Computed properties of VSn2PtS8 (P-3m1)

This crystal was derived from VSn2PtSe8 (P-3m1; itself made from SnSe2 by substitution) by replacing Se by S.

How was it computed?
Structure relaxed by r2SCAN+rVV10 in the program VASP. Relaxed separately: rev-vdW-DF2 (VASP).

Computing times, on virtual CPUs of a shared AMD EPYC server
Method | k-points | One run
r2SCAN+rVV10 (VASP) | 10×10×2 | not given
rev-vdW-DF2 (VASP) | 10×10×2 | not given
r2SCAN+SOC (VASP) | 10×10×2 | not given
SCAN (VASP) | 10×10×2 | not given
HSE06 (VASP) | 6×6×1 | not given
PBEsol+DMFT (w2dynamics) | 12×12×2 | 12 min on 8 CPUs
One run is the wall time to compute the 12-atom cell from scratch, at fixed geometry with those k-points, plus any analysis of its bands, orbitals and charges, which differs between methods. DMFT's k-points and times are for primitive cells, which can have fewer atoms, and one run covers its bands and all the iterations of its loop.

A machine-learned potential finds that this structure, once disturbed, distorts and gains at least 11 meV per atom. The formation energy's elemental references include the S8 molecule. The spins were started parallel, and another order may lie lower.

What does the calculation predict?
Property | r2SCAN+rVV10 | rev-vdW-DF2
Formation energy (eV/atom) | −0.645 | −0.575
Spin moment per atom (μB) | 0.08 | 0.08
Volume per atom (Å³) | 20.75 | 20.55

It has no band gap in r2SCAN+rVV10. Dynamical mean-field theory (PBEsol+DMFT in w2dynamics; U = 4.9 eV and J = 0.64 eV on V d; a static U of 3 eV on S p) describes the paramagnet at 600 K. Such results depend on U and J, and some true Mott insulators stay metals. The paramagnet is a metal whose quasiparticles are damped, so its mass enhancement is rough. It has a mass enhancement of 1.9 and unscreened d moments of up to 1.0 μB.

Where are the atoms?
The crystal is trigonal (P-3m1). Its primitive cell in extended XYZ format, in Å:
12
Lattice="3.5554 0 0 -1.7777 3.079 0 0 0 22.7507" pbc="T T T"
V 0 0 0
S 1.778 1.026 21.453
S 0 2.053 18.553
S 1.778 1.026 4.198
S 0 2.053 1.298
S 1.778 1.026 10.149
S 0 2.053 7.201
S 1.778 1.026 15.55
S 0 2.053 12.602
Sn 0 0 17.053
Sn 0 0 5.698
Pt 0 0 11.375

V has 6 S at 2.43 Å; Sn has 6 S at 2.54 Å; Pt has 6 S at 2.39 Å.